Relaxed structures from a DFT study of Zn on Sn's site in SnO2 (P42/mnm)

They can include metastable forms and reference structures, such as a clean host or a free molecule. Learned potentials proposed many of the starting structures, and made any amorphous part.

A periodic cell (O48Sn23Zn, charge -2), relaxed in DD-RSH-CAM:
72
Lattice="9.5187 0 0 0 9.5187 0 0 0 9.6027" pbc="T T T"
Zn 0.002 0.005 0.001
O 3.846 0.914 1.605
Sn 7.17 2.35 1.6
Sn 2.359 2.358 1.581
O 0.916 3.846 1.606
O 5.688 3.832 1.605
O 3.832 5.686 1.605
O 8.604 5.672 1.606
Sn 2.351 7.168 1.6
Sn 7.162 7.161 1.58
O 5.675 8.605 1.606
O 8.576 0.941 1.659
O 0.945 8.577 1.661
Sn 0.001 0 3.163
Sn 4.76 0 3.2
O 1.473 1.473 3.212
O 6.194 1.475 3.214
O 3.3 3.298 3.193
O 8.046 3.324 3.214
Sn 0.001 4.759 3.2
Sn 4.76 4.759 3.19
O 1.475 6.194 3.214
O 6.221 6.221 3.193
O 3.327 8.043 3.214
O 8.048 8.045 3.212
O 3.838 0.915 4.8
O 8.599 0.919 4.8
Sn 2.385 2.384 4.8
Sn 7.147 2.373 4.8
O 0.917 3.839 4.8
O 5.677 3.844 4.8
O 3.844 5.675 4.799
O 8.603 5.68 4.799
Sn 2.374 7.146 4.8
Sn 7.136 7.135 4.8
O 0.921 8.599 4.8
O 5.682 8.603 4.8
Sn 0.001 -0.001 6.438
Sn 4.76 0 6.4
O 1.473 1.474 6.388
O 6.194 1.475 6.385
O 3.3 3.298 6.406
O 8.045 3.325 6.385
Sn 0.001 4.759 6.399
Sn 4.76 4.76 6.409
O 1.475 6.194 6.385
O 6.221 6.221 6.406
O 3.328 8.043 6.385
O 8.048 8.045 6.388
O 8.576 0.942 7.939
O 0.945 8.577 7.939
O 3.846 0.914 7.994
Sn 2.359 2.358 8.019
Sn 7.169 2.35 8
O 0.916 3.846 7.994
O 5.688 3.832 7.995
O 3.832 5.686 7.995
O 8.604 5.672 7.994
Sn 2.351 7.169 7.999
Sn 7.162 7.161 8.02
O 5.675 8.605 7.994
Sn 4.76 0 9.601
O 1.494 1.496 9.601
O 6.195 1.475 9.601
O 3.318 3.315 9.601
O 8.046 3.323 9.601
Sn 0.001 4.759 9.601
Sn 4.76 4.76 9.601
O 1.474 6.195 9.601
O 6.202 6.203 9.601
O 3.326 8.044 9.601
O 8.026 8.022 9.601

A periodic cell (O48Sn23Zn), relaxed in HSE06:
72
Lattice="9.5187 0 0 0 9.5187 0 0 0 9.6027" pbc="T T T"
O 1.527 1.496 0.013
O 1.461 6.214 0.024
O 3.317 8.053 0.021
O 8.094 8.059 0.01
O 3.85 0.914 1.608
O 8.584 0.912 1.629
Sn 2.385 2.384 1.59
Sn 7.167 2.351 1.599
O 5.712 3.827 1.605
O 0.925 3.853 1.608
O 3.9 5.646 1.603
O 8.604 5.718 1.582
Sn 2.472 7.054 1.595
Sn 7.078 7.078 1.638
O 0.959 8.564 1.646
O 5.709 8.591 1.584
Sn 4.772 0.009 3.2
Sn 9.43 0.073 3.235
O 1.46 1.429 3.183
O 6.215 1.465 3.213
O 3.292 3.28 3.2
O 8.054 3.321 3.21
Sn 4.764 4.707 3.214
Sn 0.002 4.76 3.199
O 1.462 6.221 3.18
O 6.207 6.189 3.231
O 8.066 8.036 3.175
O 3.317 8.055 3.182
O 3.83 0.906 4.794
Sn 2.364 2.354 4.802
Sn 7.131 2.395 4.814
O 0.922 3.831 4.792
O 5.659 3.827 4.817
O 3.813 5.674 4.779
O 8.612 5.693 4.793
Sn 7.153 7.143 4.798
Sn 2.362 7.162 4.793
O 0.888 8.61 4.787
O 5.692 8.594 4.79
O 8.57 0.932 4.851
O 1.461 1.456 6.401
O 6.184 1.478 6.391
O 3.286 3.292 6.403
O 8.042 3.351 6.396
Sn 0.011 4.764 6.397
Sn 4.708 4.763 6.4
O 1.468 6.21 6.387
O 6.191 6.196 6.366
O 8.038 8.034 6.403
O 3.324 8.051 6.387
Sn 4.768 9.518 6.395
Sn 0.002 9.497 6.46
O 8.553 0.939 7.945
O 3.848 0.907 7.993
Sn 2.377 2.366 8.008
Sn 7.151 2.365 7.992
O 5.696 3.846 7.977
O 0.924 3.851 7.997
O 3.835 5.705 8.012
O 8.607 5.716 8.02
Sn 7.089 7.087 7.951
Sn 2.343 7.179 8.004
O 0.918 8.584 7.996
O 5.706 8.591 8.018
Zn 0.03 0.247 9.525
Sn 4.752 0.014 9.6
O 6.206 1.463 9.601
O 3.33 3.318 9.597
O 8.056 3.314 9.601
Sn 0.007 4.742 9.601
Sn 4.788 4.724 9.583
O 6.225 6.209 9.595

A periodic cell (O48Sn23Zn), relaxed in DD-RSH-CAM:
72
Lattice="9.5187 0 0 0 9.5187 0 0 0 9.6027" pbc="T T T"
Sn 4.783 0.005 -0.001
O 3.165 3.138 0.007
O 1.457 6.249 0.019
O 1.443 0.578 0.743
O 3.911 0.933 1.63
Sn 7.138 2.375 1.599
O 0.92 3.76 1.574
O 5.646 3.816 1.576
O 3.83 5.631 1.573
O 8.606 5.651 1.588
Sn 2.47 7.15 1.564
Sn 7.135 7.122 1.573
O 5.686 8.588 1.598
O 1.204 8.957 1.625
O 8.493 0.914 1.66
Sn 2.372 2.277 1.687
O 1.435 6.291 3.123
Sn 9.43 0.102 3.216
O 6.196 1.495 3.226
O 3.31 3.291 3.194
O 8.046 3.326 3.204
Sn 0.006 4.755 3.178
Sn 4.77 4.759 3.189
O 6.227 6.224 3.183
O 3.351 8.039 3.186
O 8.104 8.042 3.166
Sn 4.802 9.514 3.209
O 1.413 1.511 3.292
O 3.835 0.907 4.796
O 8.569 0.95 4.843
Sn 2.397 2.397 4.787
Sn 7.12 2.41 4.806
O 0.943 3.874 4.785
O 5.681 3.884 4.792
O 3.826 5.701 4.762
O 8.614 5.691 4.774
Sn 7.173 7.15 4.78
Sn 2.357 7.172 4.771
O 0.907 8.642 4.762
O 5.714 8.602 4.795
O 3.354 3.357 6.317
Sn 0.008 0.006 6.43
O 1.498 1.51 6.398
O 6.165 1.501 6.389
O 8.026 3.361 6.383
Sn 4.772 4.836 6.378
Sn 9.517 4.769 6.38
O 1.467 6.208 6.365
O 6.23 6.238 6.395
O 3.325 8.042 6.371
O 8.058 8.048 6.388
Sn 4.766 9.511 6.39
O 8.582 1.004 7.905
Sn 2.496 2.475 7.854
O 0.922 8.602 7.929
O 3.796 0.919 8.004
Sn 7.142 2.388 7.982
O 0.944 3.796 8.003
O 5.617 3.818 7.987
O 3.773 5.641 8.002
O 8.626 5.66 7.989
Sn 7.155 7.14 7.999
Sn 2.323 7.195 7.978
O 5.68 8.618 7.988
Zn 9.16 0.026 9.503
O 6.204 1.476 9.582
O 8.048 3.315 9.592
Sn 4.755 4.749 9.581
Sn 0.009 4.756 9.597
O 6.19 6.183 9.577
O 3.358 8.035 9.575
O 8.013 7.972 9.599

A periodic cell (O48Sn23Zn, charge -1, net moment 1 μB), relaxed in DD-RSH-CAM:
72
Lattice="9.5187 0 0 0 9.5187 0 0 0 9.6027" pbc="T T T"
Sn 4.762 0.001 0.004
O 1.494 1.474 0.018
O 6.206 1.467 0.005
O 3.325 3.311 0
O 8.046 3.31 0.005
Sn 9.513 4.752 0.004
O 1.472 6.204 0.026
O 6.205 6.187 0
O 3.308 8.044 0.026
O 8.037 8.022 0.018
O 3.842 0.912 1.61
Sn 7.165 2.349 1.609
Sn 2.368 2.369 1.583
O 0.922 3.847 1.612
O 5.701 3.812 1.613
O 3.887 5.63 1.609
O 8.604 5.674 1.61
Sn 2.474 7.04 1.596
Sn 7.145 7.146 1.583
O 0.952 8.56 1.65
O 5.665 8.59 1.612
O 8.584 0.932 1.671
Sn 4.76 0.002 3.204
O 1.467 1.436 3.202
O 6.203 1.468 3.225
O 3.299 3.284 3.199
O 8.044 3.313 3.225
Sn 4.786 4.728 3.21
Sn 9.512 4.754 3.204
O 1.466 6.215 3.185
O 6.231 6.213 3.199
O 3.297 8.05 3.184
O 8.076 8.049 3.202
Sn 9.429 0.085 3.254
O 3.832 0.905 4.801
Sn 2.383 2.375 4.808
Sn 7.121 2.393 4.82
O 0.919 3.833 4.796
O 5.666 3.846 4.819
O 3.835 5.681 4.783
O 8.611 5.684 4.801
Sn 7.139 7.131 4.808
Sn 2.359 7.155 4.794
O 0.895 8.617 4.788
O 5.679 8.593 4.796
O 8.571 0.945 4.858
O 1.47 1.465 6.395
O 6.177 1.477 6.393
O 3.294 3.299 6.413
O 8.035 3.339 6.393
Sn 0.005 4.755 6.404
Sn 4.734 4.781 6.413
O 1.472 6.2 6.382
O 6.217 6.219 6.413
O 3.312 8.044 6.383
O 8.047 8.046 6.395
Sn 4.759 9.509 6.404
Sn 0.006 9.509 6.457
O 8.561 0.956 7.924
O 3.841 0.904 8.002
Sn 2.359 2.352 8.027
Sn 7.154 2.36 7.996
O 0.919 3.843 8.006
O 5.684 3.828 7.984
O 3.825 5.691 8.014
O 8.612 5.675 8.002
Sn 2.345 7.169 8.003
Sn 7.163 7.155 8.027
O 0.935 8.576 7.959
O 5.669 8.593 8.006
Zn 9.429 0.085 9.534
Sn 4.791 4.723 9.589
